Relaxed structures: WMoO4

One point defect at a time was put into WMoO4: O vacancy (next to 3 Mo); Mo interstitial. The perfect cell has 24 atoms. Its lattice was held, and the atoms relaxed.

A neutral O vacancy (next to 3 Mo) in WMoO4 (P-6m2), 24-atom cell, relaxed in PBE+D3(BJ) (VASP):
{"group": "P3m1", "cell": {"a": 5.646, "c": 10.0}, "sites": [["Mo", "1b", "1/3", "2/3", 0.999], ["Mo", "3d", 0.3339, 0.167, 0.9981], ["O", "1a", 0, 0, 0.1185], ["O", "1b", "1/3", "2/3", 0.3771], ["O", "1b", "1/3", "2/3", 0.6254], ["O", "3d", 0.0007, 0.5003, 0.1217], ["O", "3d", 0.0022, 0.5011, 0.8766], ["O", "3d", 0.3324, 0.1662, 0.6257], ["O", "3d", 0.3336, 0.1668, 0.3771], ["W", "1a", 0, 0, 0.5008], ["W", "3d", 0.0001, 0.5, 0.5013]]}

A neutral Mo interstitial in WMoO4 (P-6m2), 24-atom cell, spin-polarized, relaxed in PBE+D3(BJ) (VASP):
{"group": "P3m1", "cell": {"a": 5.646, "c": 10.0}, "sites": [["Mo", "1c", "2/3", "1/3", 0.2414], ["Mo", "1c", "2/3", "1/3", 0.9782], ["Mo", "3d", 0.169, 0.338, 0.9808], ["O", "1a", 0, 0, 0.3815], ["O", "1a", 0, 0, 0.6342], ["O", "1b", "1/3", "2/3", 0.1064], ["O", "1b", "1/3", "2/3", 0.8561], ["O", "3d", 0.0014, 0.5007, 0.6317], ["O", "3d", 0.0063, 0.5032, 0.3772], ["O", "3d", 0.3316, 0.1658, 0.1131], ["O", "3d", 0.3319, 0.166, 0.86], ["W", "1c", "2/3", "1/3", 0.5104], ["W", "3d", 0.165, 0.33, 0.5085]]}
